Relaxed structures: CsO2Cl

Biaxial strain was applied to CsO2Cl in the (100) plane. Positive strain is tensile. The atoms and the rest of the lattice relaxed, so that the only stress is the imposed one.

CsO2Cl (Cmcm), relaxed in HSE06 (VASP):
{"group": "Cmcm", "cell": {"a": 6.61, "b": 6.912, "c": 8.484}, "sites": [["Cl", "4c", 0, 0.4621, 0.75], ["Cs", "4a", 0, 0, 0], ["O", "8g", 0.1916, 0.3324, 0.75]]}

CsO2Cl (Cmcm), relaxed in PBEsol (GPAW):
{"group": "Cmcm", "cell": {"a": 6.474, "b": 6.685, "c": 8.412}, "sites": [["Cl", "4c", 0, 0.4612, 0.75], ["Cs", "4a", 0, 0, 0], ["O", "8g", 0.1998, 0.3251, 0.75]]}

CsO2Cl (Cmcm), -3% biaxial strain in the (100) plane, relaxed in HSE06 (VASP):
{"group": "Cmcm", "cell": {"a": 6.789, "b": 6.701, "c": 8.228}, "sites": [["Cl", "4c", 0, 0.4755, 0.75], ["Cs", "4a", 0, 0, 0], ["O", "8g", 0.1862, 0.3416, 0.75]]}

CsO2Cl (Cmcm), -3% biaxial strain in the (100) plane, relaxed in PBEsol (GPAW):
{"group": "Cmcm", "cell": {"a": 6.676, "b": 6.485, "c": 8.16}, "sites": [["Cl", "4c", 0, 0.4769, 0.75], ["Cs", "4a", 0, 0, 0], ["O", "8g", 0.1934, 0.3364, 0.75]]}

CsO2Cl (Cmcm), -3% biaxial strain in the (100) plane, relaxed in r2SCAN (VASP):
{"group": "Cmcm", "cell": {"a": 6.768, "b": 6.426, "c": 8.217}, "sites": [["Cl", "4c", 0, 0.4823, 0.75], ["Cs", "4a", 0, 0, 0], ["O", "8g", 0.1892, 0.3407, 0.75]]}

CsO2Cl (Cmcm), -1.5% biaxial strain in the (100) plane, relaxed in HSE06 (VASP):
{"group": "Cmcm", "cell": {"a": 6.702, "b": 6.805, "c": 8.355}, "sites": [["Cl", "4c", 0, 0.4688, 0.75], ["Cs", "4a", 0, 0, 0], ["O", "8g", 0.1888, 0.3369, 0.75]]}

CsO2Cl (Cmcm), -1.5% biaxial strain in the (100) plane, relaxed in PBEsol (GPAW):
{"group": "Cmcm", "cell": {"a": 6.575, "b": 6.585, "c": 8.286}, "sites": [["Cl", "4c", 0, 0.4689, 0.75], ["Cs", "4a", 0, 0, 0], ["O", "8g", 0.1965, 0.3306, 0.75]]}

CsO2Cl (Cmcm), -1.5% biaxial strain in the (100) plane, relaxed in r2SCAN (VASP):
{"group": "Cmcm", "cell": {"a": 6.668, "b": 6.525, "c": 8.345}, "sites": [["Cl", "4c", 0, 0.4749, 0.75], ["Cs", "4a", 0, 0, 0], ["O", "8g", 0.1921, 0.3354, 0.75]]}

CsO2Cl (Cmcm), +1.5% biaxial strain in the (100) plane, relaxed in HSE06 (VASP):
{"group": "Cmcm", "cell": {"a": 6.526, "b": 7.012, "c": 8.61}, "sites": [["Cl", "4c", 0, 0.4557, 0.75], ["Cs", "4a", 0, 0, 0], ["O", "8g", 0.1942, 0.3279, 0.75]]}

CsO2Cl (Cmcm), +1.5% biaxial strain in the (100) plane, relaxed in PBEsol (GPAW):
{"group": "Cmcm", "cell": {"a": 6.373, "b": 6.786, "c": 8.539}, "sites": [["Cl", "4c", 0, 0.4537, 0.75], ["Cs", "4a", 0, 0, 0], ["O", "8g", 0.2032, 0.3198, 0.75]]}

CsO2Cl (Cmcm), +1.5% biaxial strain in the (100) plane, relaxed in r2SCAN (VASP):
{"group": "Cmcm", "cell": {"a": 6.457, "b": 6.724, "c": 8.599}, "sites": [["Cl", "4c", 0, 0.4587, 0.75], ["Cs", "4a", 0, 0, 0], ["O", "8g", 0.1987, 0.3234, 0.75]]}

CsO2Cl (Cmcm), +3% biaxial strain in the (100) plane, relaxed in HSE06 (VASP):
{"group": "Cmcm", "cell": {"a": 6.442, "b": 7.116, "c": 8.737}, "sites": [["Cl", "4c", 0, 0.4498, 0.75], ["Cs", "4a", 0, 0, 0], ["O", "8g", 0.1969, 0.324, 0.75]]}

CsO2Cl (Cmcm), +3% biaxial strain in the (100) plane, relaxed in PBEsol (GPAW):
{"group": "Cmcm", "cell": {"a": 6.278, "b": 6.886, "c": 8.665}, "sites": [["Cl", "4c", 0, 0.4473, 0.75], ["Cs", "4a", 0, 0, 0], ["O", "8g", 0.2065, 0.3155, 0.75]]}

CsO2Cl (Cmcm), +3% biaxial strain in the (100) plane, relaxed in r2SCAN (VASP):
{"group": "Cmcm", "cell": {"a": 6.353, "b": 6.823, "c": 8.726}, "sites": [["Cl", "4c", 0, 0.4511, 0.75], ["Cs", "4a", 0, 0, 0], ["O", "8g", 0.2022, 0.3179, 0.75]]}

CsO2Cl (Cmcm), +3% biaxial strain in the (100) plane, other dimensions held, relaxed in HSE06 (VASP):
{"group": "Cmcm", "cell": {"a": 6.612, "b": 7.116, "c": 8.737}, "sites": [["Cl", "4c", 0, 0.4535, 0.75], ["Cs", "4a", 0, 0, 0], ["O", "8g", 0.192, 0.328, 0.75]]}

CsO2Cl (Cmcm), +3% biaxial strain in the (100) plane, other dimensions held, relaxed in PBEsol (GPAW):
{"group": "Cmcm", "cell": {"a": 6.475, "b": 6.886, "c": 8.665}, "sites": [["Cl", "4c", 0, 0.4542, 0.75], ["Cs", "4a", 0, 0, 0], ["O", "8g", 0.2005, 0.3227, 0.75]]}

CsO2Cl (Cmcm), +3% biaxial strain in the (100) plane, other dimensions held, relaxed in r2SCAN (VASP):
{"group": "Cmcm", "cell": {"a": 6.557, "b": 6.823, "c": 8.726}, "sites": [["Cl", "4c", 0, 0.4569, 0.75], ["Cs", "4a", 0, 0, 0], ["O", "8g", 0.1963, 0.324, 0.75]]}
